Relaxed structures: ReRu

The crystal structure of ReRu was changed from P3m1 to CsCl type or CuPt type. The composition was held, and the atoms and the lattice relaxed within each structure's symmetry.

ReRu (Pm-3m), spin-polarized, unstable to distortion according to a learned potential, relaxed in PBEsol (Quantum ESPRESSO):
{"group": "Pm-3m", "cell": {"a": 3.053}, "sites": [["Re", "1a", 0, 0, 0], ["Ru", "1b", 0.5, 0.5, 0.5]]}

ReRu (R-3m), relaxed in PBEsol (Quantum ESPRESSO):
{"group": "R-3m", "cell": {"a": 2.703, "c": 13.26}, "sites": [["Re", "3a", 0, 0, 0], ["Ru", "3b", 0, 0, 0.5]]}
